Relaxed structures: V2CrS4Se2

In V2CrS4Se2, every Cr atom was replaced by Ti, Mn, Rh or Sn. Each began in the structure of V2CrS4Se2, and the atoms and the lattice relaxed within its symmetry.

V2CrS4Se2 (P3m1), spin-polarized, relaxed in r2SCAN+rVV10 (VASP) (doubtful):
{"group": "P3m1", "cell": {"a": 3.234, "c": 19.06}, "sites": [["Cr", "1a", 0, 0, 0.9993], ["S", "1a", 0, 0, 0.5944], ["S", "1a", 0, 0, 0.7483], ["S", "1b", "1/3", "2/3", 0.2779], ["S", "1b", "1/3", "2/3", 0.4319], ["Se", "1b", "1/3", "2/3", 0.083], ["Se", "1b", "1/3", "2/3", 0.9157], ["V", "1a", 0, 0, 0.355], ["V", "1b", "1/3", "2/3", 0.6713]]}

V2TiS4Se2 (P3m1), spin-polarized, relaxed in r2SCAN+rVV10 (VASP):
{"group": "P3m1", "cell": {"a": 3.28, "c": 19.072}, "sites": [["S", "1a", 0, 0, 0.5934], ["S", "1a", 0, 0, 0.7462], ["S", "1b", "1/3", "2/3", 0.2792], ["S", "1b", "1/3", "2/3", 0.4319], ["Se", "1b", "1/3", "2/3", 0.0872], ["Se", "1b", "1/3", "2/3", 0.9133], ["Ti", "1a", 0, 0, 0.0003], ["V", "1a", 0, 0, 0.3555], ["V", "1b", "1/3", "2/3", 0.6698]]}

V2MnS4Se2 (P3m1), spin-polarized, relaxed in r2SCAN+rVV10 (VASP) (doubtful):
{"group": "P3m1", "cell": {"a": 3.24, "c": 18.952}, "sites": [["Mn", "1a", 0, 0, 0.0001], ["S", "1a", 0, 0, 0.5945], ["S", "1a", 0, 0, 0.7491], ["S", "1b", "1/3", "2/3", 0.2764], ["S", "1b", "1/3", "2/3", 0.431], ["Se", "1b", "1/3", "2/3", 0.0847], ["Se", "1b", "1/3", "2/3", 0.9158], ["V", "1a", 0, 0, 0.3538], ["V", "1b", "1/3", "2/3", 0.6717]]}

V2RhS4Se2 (P3m1), spin-polarized, unstable to distortion according to a learned potential, relaxed in r2SCAN+rVV10 (VASP):
{"group": "P3m1", "cell": {"a": 3.232, "c": 18.929}, "sites": [["Rh", "1a", 0, 0, 0.9919], ["S", "1a", 0, 0, 0.5956], ["S", "1a", 0, 0, 0.7503], ["S", "1b", "1/3", "2/3", 0.2777], ["S", "1b", "1/3", "2/3", 0.4327], ["Se", "1b", "1/3", "2/3", 0.0879], ["Se", "1b", "1/3", "2/3", 0.9127], ["V", "1a", 0, 0, 0.3553], ["V", "1b", "1/3", "2/3", 0.6728]]}

V2SnS4Se2 (P3m1), spin-polarized, unstable to distortion according to a learned potential, relaxed in r2SCAN+rVV10 (VASP) (doubtful):
{"group": "P3m1", "cell": {"a": 3.296, "c": 19.417}, "sites": [["S", "1a", 0, 0, 0.5897], ["S", "1a", 0, 0, 0.7393], ["S", "1b", "1/3", "2/3", 0.2817], ["S", "1b", "1/3", "2/3", 0.431], ["Se", "1b", "1/3", "2/3", 0.1086], ["Se", "1b", "1/3", "2/3", 0.9012], ["Sn", "1a", 0, 0, 0.0046], ["V", "1a", 0, 0, 0.3564], ["V", "1b", "1/3", "2/3", 0.6645]]}

V2TiS4Se2 (P3m1), held on the lattice of V2CrS4Se2, spin-polarized, relaxed in rev-vdW-DF2 (VASP):
{"group": "P3m1", "cell": {"a": 3.169, "c": 18.704}, "sites": [["S", "1a", 0, 0, 0.5896], ["S", "1a", 0, 0, 0.7476], ["S", "1b", "1/3", "2/3", 0.2768], ["S", "1b", "1/3", "2/3", 0.4348], ["Se", "1b", "1/3", "2/3", 0.0939], ["Se", "1b", "1/3", "2/3", 0.9086], ["Ti", "1a", 0, 0, 0.0013], ["V", "1a", 0, 0, 0.3559], ["V", "1b", "1/3", "2/3", 0.6683]]}

V2TiS4Se2 (P3m1), held on the lattice of V2CrS4Se2, spin-polarized, relaxed in r2SCAN+rVV10 (VASP):
{"group": "P3m1", "cell": {"a": 3.234, "c": 19.061}, "sites": [["S", "1a", 0, 0, 0.5931], ["S", "1a", 0, 0, 0.747], ["S", "1b", "1/3", "2/3", 0.2783], ["S", "1b", "1/3", "2/3", 0.4321], ["Se", "1b", "1/3", "2/3", 0.0882], ["Se", "1b", "1/3", "2/3", 0.9126], ["Ti", "1a", 0, 0, 0.0004], ["V", "1a", 0, 0, 0.3552], ["V", "1b", "1/3", "2/3", 0.67]]}
